Crystal record: K2ZrBr5Cl (I4mm)

This crystal was built from Rb2ZrBr6 (Fm-3m) by replacing 16.7% of the Br by Cl in an ordered pattern, then replacing Rb by K.

HSE06: hybrid DFT (VASP), gave the structure
r2SCAN: meta-GGA DFT (VASP), relaxed for itself
PET-OMAD-S: machine-learned potential, relaxed for itself
DD-RSH-CAM: dielectric-dependent hybrid DFT (VASP), at the HSE06 geometry

Computing times, on virtual CPUs of a shared Intel Xeon server
Method | k-points | One run
HSE06 (VASP) | 2×2×2 | 5.4 min on 2 CPUs
r2SCAN (VASP) | 4×4×4 | 4.1 min on 1 CPU
DD-RSH-CAM (VASP) | 2×2×2 | 4.6 min on 2 CPUs
PET-OMAD-S | n/a | under 1 s on 1 CPU
One run is the wall time to compute the 9-atom cell from scratch, at fixed geometry with those k-points, plus any analysis of its bands, orbitals and charges, which differs between methods. One run of DD-RSH-CAM (VASP) leaves out the run for its permittivity. Semilocal runs correct the energies, forces and stresses of HSE06 (VASP) for a coarse k-mesh, and a single run's time leaves them out.

A machine-learned potential finds that this structure, once disturbed, distorts and gains at least 23 meV per atom. The formation energy's elemental references include the Br2 molecule. DD-RSH-CAM is a range-separated dielectric-dependent hybrid on PBE, with full exact exchange at short range and a share 1/ε∞ at long range. Its range is here the published mean, and isn't fitted. By the cell's electronic permittivity in PBEsol, 1/ε∞ is 29.9%. The HSE06 k-mesh is coarse, which can put its gap about 0.05 eV off.

Property | HSE06 | r2SCAN | PET-OMAD-S | DD-RSH-CAM
Band gap (eV) | 3.90 | 3.05 | n/a | 5.39
Formation energy (eV/atom) | −1.853 | −1.992 | −1.762 | n/a
Volume per atom (Å³) | 33.95 | 32.71 | 31.55 | n/a

In HSE06 the gap is direct; the valence edge is mainly Br p; the conduction edge is mainly Zr d.

At 0 K, PET-OMAD-S finds it unstable, with imaginary vibration at the zone centre (down to 34i cm⁻¹).

{"space_group": "I4mm (No. 107)", "abc_angstrom": [7.622, 7.622, 10.519], "angles": [90, 90, 90], "sites": [["Cl", "2a", 0, 0, 0.2355], ["Br", "2a", 0, 0, 0.7543], ["Br", "8c", 0.2437, 0.2437, 0.0008], ["K", "4b", 0, 0.5, 0.2517], ["Zr", "2a", 0, 0, 0.0035]]}

Zr has 5 Br at 2.62 to 2.63 and 1 Cl at 2.44 Å.